Relaxed structures: MgCd2HgS4

The Mg and Hg atoms of MgCd2HgS4 were arranged in different patterns on the sites that they share. All patterns used one cell of 24 atoms with 6 of these sites, and the atoms and the lattice relaxed.

MgCd2HgS4 (P1), relaxed in PBEsol (VASP):
24
Lattice="-4.2616 -2.0582 -6.2575 3.3041 4.1192 -6.2673 7.5646 -6.176 -0.0077" pbc="T T T"
Cd 5.469 -4.118 -10.453
Hg 1.446 0.004 -9.905
S 1.62 -2.055 -8.421
S 1.62 2.063 -8.422
S 5.207 -4.116 -7.946
S 5.207 0.002 -7.947
Cd 3.895 -6.175 -7.319
Cd 3.896 -2.057 -7.319
Cd 3.896 2.061 -7.32
Mg 7.367 -4.116 -6.776
Mg -0.198 -2.058 -6.767
Mg 7.367 0.001 -6.777
S -0.038 -4.117 -5.431
S 7.527 -2.057 -5.44
S -0.038 0.001 -5.432
S 3.459 -6.178 -4.838
S 3.46 -2.06 -4.839
S 3.46 2.058 -4.84
Cd 2.166 -4.119 -4.187
Cd 2.166 -0.001 -4.187
Hg 5.707 -6.173 -3.646
Hg 5.707 -2.055 -3.647
S 5.881 -4.115 -2.163
S 1.904 0 -1.68

MgCd2HgS4 (P1), P1 order with 56% unlike pairs, relaxed in PBEsol (VASP):
24
Lattice="-4.2578 -2.0564 -6.2565 3.3255 4.0899 -6.3093 7.5612 -6.1612 -0.0063" pbc="T T T"
Cd 5.541 -4.105 -10.436
Hg 1.47 0.009 -9.919
S 1.596 2.124 -8.489
S 1.609 -2.06 -8.44
S 5.124 -0.012 -8.013
S 5.225 -4.117 -7.934
Cd 3.857 2.063 -7.353
Cd 3.908 -6.169 -7.286
Cd 3.876 -2.083 -7.323
Mg 7.395 -4.135 -6.783
Mg -0.194 -2.05 -6.776
Hg 7.386 -0.039 -6.849
S -0.025 -4.066 -5.384
S 7.58 -2.119 -5.392
S -0.085 -0.013 -5.394
S 3.475 2.03 -4.864
S 3.552 -6.163 -4.789
S 3.468 -2.055 -4.84
Cd 2.199 -4.129 -4.188
Cd 2.149 -0.007 -4.194
Mg 5.731 -6.171 -3.664
Hg 5.718 -2.071 -3.655
S 5.949 -4.182 -2.248
S 1.905 -0.012 -1.683
